Relaxed structures: Ta9AsTe17

A second As atom was put on Te sites at different distances from the first, in As-doped TaTe2. All runs used one cell of 27 atoms, in which the atoms and the lattice relaxed.

Ta9AsTe17 (Cm), relaxed in r2SCAN+D3(BJ):
{"group": "Cm", "cell": {"a": 15.066, "b": 10.877, "c": 9.401, "beta": 111.11}, "sites": [["As", "2a", 0.2257, 0.5, 0.5902], ["Ta", "2a", 0.0001, 0, 0.9993], ["Ta", "2a", 0.1335, 0.5, 0.2899], ["Ta", "2a", 0.3581, 0, 0.7089], ["Ta", "4b", 0.1399, 0.163, 0.2908], ["Ta", "4b", 0.3611, 0.3426, 0.7118], ["Ta", "4b", 0.4985, 0.1965, 0.0026], ["Te", "2a", 0.0075, 0, 0.3112], ["Te", "2a", 0.1316, 0.5, 0.0102], ["Te", "2a", 0.2956, 0, 0.3785], ["Te", "2a", 0.3645, 0, 0.9915], ["Te", "2a", 0.4985, 0.5, 0.6934], ["Te", "4b", 0.0067, 0.3289, 0.3109], ["Te", "4b", 0.1519, 0.1629, 0.0134], ["Te", "4b", 0.2067, 0.1709, 0.6235], ["Te", "4b", 0.2914, 0.3347, 0.3791], ["Te", "4b", 0.3463, 0.3403, 0.9873], ["Te", "4b", 0.49, 0.1694, 0.6939]]}

Ta9AsTe17 (Cm), relaxed in rVV10:
{"group": "Cm", "cell": {"a": 15.254, "b": 11.032, "c": 9.519, "beta": 111.04}, "sites": [["As", "2a", 0.224, 0.5, 0.5927], ["Ta", "2a", 0.0003, 0, 0.9998], ["Ta", "2a", 0.1333, 0.5, 0.2896], ["Ta", "2a", 0.3586, 0, 0.7098], ["Ta", "4b", 0.1393, 0.162, 0.2892], ["Ta", "4b", 0.3612, 0.3434, 0.7127], ["Ta", "4b", 0.4987, 0.1981, 0.0027], ["Te", "2a", 0.0065, 0, 0.3124], ["Te", "2a", 0.1316, 0.5, 0.0092], ["Te", "2a", 0.2963, 0, 0.3774], ["Te", "2a", 0.3651, 0, 0.9931], ["Te", "2a", 0.4989, 0.5, 0.692], ["Te", "4b", 0.0066, 0.3286, 0.3124], ["Te", "4b", 0.1529, 0.1625, 0.0118], ["Te", "4b", 0.2064, 0.1707, 0.6239], ["Te", "4b", 0.2918, 0.3344, 0.3781], ["Te", "4b", 0.3454, 0.3403, 0.9886], ["Te", "4b", 0.4903, 0.1697, 0.6926]]}

Ta9As2Te16 (P1), close pair, relaxed in r2SCAN+D3(BJ):
27
Lattice="7.4881 -5.4175 -0.031 -7.479 -5.4061 -0.0147 3.3893 -0.0391 -8.7854" pbc="T T T"
Ta 3.372 -10.823 -8.806
Te 5.58 -9.078 -8.672
Te 5.569 -5.438 -8.705
Te 5.53 -1.814 -8.688
Ta 4.529 -5.411 -6.258
Ta 4.44 -1.776 -6.266
Ta 4.463 -9.11 -6.246
Te 2.477 -7.245 -6.115
Te 2.452 -3.65 -6.083
Te 2.347 -0.039 -6.083
Te 6.5 -7.321 -5.484
Te 6.527 -3.593 -5.498
As -1.342 -5.535 -5.212
As -2.743 -7.126 -3.618
Te 4.384 -5.351 -3.363
Te -3.132 -3.662 -3.318
Te 1.049 -7.215 -2.732
Te 8.406 -5.427 -2.732
Te 0.943 -3.606 -2.733
Ta -1.059 -8.967 -2.616
Ta -1.132 -1.844 -2.559
Ta -1.046 -5.479 -2.549
Te -2.176 -8.999 -0.19
Ta 0.033 -7.252 -0.056
Te -2.138 -5.442 -0.127
Te -2.171 -1.817 -0.112
Ta 0.003 -3.612 -0.015

Ta9As2Te16 (P1), close pair, relaxed in rVV10:
27
Lattice="7.5941 -5.4857 -0.0227 -7.5892 -5.4803 -0.0185 3.431 -0.0342 -8.8977" pbc="T T T"
Ta 3.409 -10.921 -8.911
Te 5.681 -9.192 -8.792
Te 5.644 -5.514 -8.824
Te 5.601 -1.828 -8.807
Ta 4.52 -9.226 -6.336
Ta 4.58 -5.482 -6.343
Ta 4.492 -1.785 -6.348
Te 2.494 -7.337 -6.179
Te 9.957 -5.511 -6.171
Te 2.474 -3.689 -6.145
Te 6.594 -7.41 -5.555
Te 6.617 -3.634 -5.566
As -1.348 -5.598 -5.292
As -2.807 -7.227 -3.652
Te 4.436 -5.42 -3.393
Te -3.183 -3.711 -3.359
Te 1.072 -7.318 -2.777
Te 8.533 -5.492 -2.769
Te 0.961 -3.658 -2.779
Ta -1.081 -9.082 -2.631
Ta -1.059 -5.56 -2.576
Ta -1.145 -1.864 -2.583
Te -2.243 -9.116 -0.175
Ta 0.03 -7.381 -0.054
Te -2.175 -5.518 -0.118
Te -2.202 -1.833 -0.102
Ta 0.002 -3.665 -0.013

Ta9As2Te16 (P1), middle pair, relaxed in r2SCAN+D3(BJ):
27
Lattice="7.5802 -5.403 -0.0078 -7.5842 -5.4082 0.0169 3.437 0.0085 -8.7749" pbc="T T T"
Te 5.76 -5.478 -8.684
Te 5.47 -1.777 -8.691
Te 5.733 -8.956 -8.617
Ta 4.602 -5.489 -6.275
Ta 4.517 -8.936 -6.234
Ta 4.54 -1.777 -6.24
Te 2.435 -7.173 -6.094
Te -5.114 -5.369 -6.106
Te 2.551 -3.645 -6.098
Te 6.602 -3.576 -5.496
As 6.201 -7.211 -5.208
As -1.475 -5.362 -5.151
Te 4.514 -5.427 -3.369
Te -3.145 -7.192 -3.326
Te -3.08 -3.614 -3.316
Te 0.992 -3.654 -2.752
Te 0.99 -7.215 -2.739
Te 8.557 -5.352 -2.736
Ta -1.099 -8.955 -2.559
Ta -1.001 -1.807 -2.56
Ta -1.06 -5.449 -2.505
Te -2.253 -8.948 -0.138
Te -2.216 -5.451 -0.099
Te -1.945 -1.816 -0.115
Ta 0.013 -10.48 -0.024
Ta 0.03 -7.223 -0.01
Ta 0.07 -3.925 -0.03

Ta9As2Te16 (P1), middle pair, relaxed in rVV10:
27
Lattice="7.6652 -5.4793 -0.0082 -7.6693 -5.4847 0.0118 3.4727 0.004 -8.8924" pbc="T T T"
Te 5.837 -5.56 -8.809
Te 5.528 -1.806 -8.82
Te 5.818 -9.087 -8.746
Ta 4.65 -5.581 -6.366
Ta 4.571 -9.062 -6.329
Ta 4.587 -1.791 -6.33
Te 2.446 -7.281 -6.168
Te -5.189 -5.443 -6.182
Te 2.57 -3.7 -6.173
Te 6.679 -3.63 -5.57
As 6.302 -7.322 -5.296
As -1.463 -5.443 -5.241
Te -3.203 -7.296 -3.368
Te 4.551 -5.5 -3.407
Te -3.131 -3.666 -3.356
Te 1.018 -7.318 -2.787
Te 8.662 -5.425 -2.782
Te 1.013 -3.711 -2.805
Ta -1.112 -9.071 -2.583
Ta -1.011 -1.836 -2.591
Ta -1.073 -5.536 -2.537
Te -2.303 -9.075 -0.132
Te -2.263 -5.531 -0.097
Te -1.974 -1.841 -0.108
Ta 0.012 -10.61 -0.027
Ta 0.029 -7.333 -0.014
Ta 0.066 -3.994 -0.037

Ta9As2Te16 (P1), far pair, relaxed in r2SCAN+D3(BJ):
27
Lattice="7.525 -5.4593 0.0633 -7.4942 -5.4176 -0.076 3.3072 -0.0194 -8.6746" pbc="T T T"
Ta 3.315 -10.869 -8.687
Te 5.606 -9.162 -8.593
Te 5.335 -5.452 -8.606
Te 5.552 -1.753 -8.563
Ta 4.462 -9.142 -6.165
As 2.686 -7.328 -6.129
Ta 4.445 -5.544 -6.132
Ta 4.43 -1.72 -6.137
Te 2.347 -10.863 -5.995
Te 2.467 -3.635 -5.979
Te 6.53 -7.31 -5.39
Te 6.481 -3.588 -5.401
As -1.44 -5.418 -5.142
Te -3.122 -7.24 -3.304
Te 4.318 -5.483 -3.25
Te -3.117 -3.636 -3.318
Te 0.924 -7.297 -2.78
Te 8.44 -5.452 -2.659
Te 0.93 -3.577 -2.715
Ta -1.137 -9.121 -2.568
Ta -1.043 -5.431 -2.517
Ta -1.131 -1.769 -2.539
Te -2.218 -9.081 -0.104
Te -2.242 -1.767 -0.097
Ta 0.059 -7.569 -0.045
Te -1.941 -5.461 -0.048
Ta 0.013 -3.321 -0.023

Ta9As2Te16 (P1), far pair, relaxed in rVV10:
27
Lattice="7.6289 -5.5319 0.0635 -7.6 -5.4927 -0.075 3.355 -0.0178 -8.7969" pbc="T T T"
Te 5.698 -9.285 -8.722
Te 5.399 -5.525 -8.733
Te 5.652 -1.777 -8.691
Ta 4.526 -9.268 -6.259
As 2.697 -7.434 -6.2
Ta 4.496 -5.634 -6.222
Ta 4.497 -1.729 -6.233
Te 2.372 -11.006 -6.071
Te 2.499 -3.678 -6.057
Te 6.626 -7.405 -5.468
Te 6.572 -3.639 -5.478
As -1.428 -5.486 -5.234
Te -3.169 -3.681 -3.355
Te -3.172 -7.34 -3.343
Te 4.364 -5.555 -3.287
Te 0.943 -7.399 -2.832
Te 0.951 -3.621 -2.764
Te 8.575 -5.525 -2.705
Ta -1.149 -9.255 -2.588
Ta -1.144 -1.781 -2.56
Ta -1.054 -5.503 -2.548
Te -2.265 -9.208 -0.092
Te -2.295 -1.786 -0.087
Ta 0.007 -11.004 -0.015
Ta 0.056 -7.69 -0.049
Te -1.967 -5.534 -0.04
Ta 0.01 -3.34 -0.027
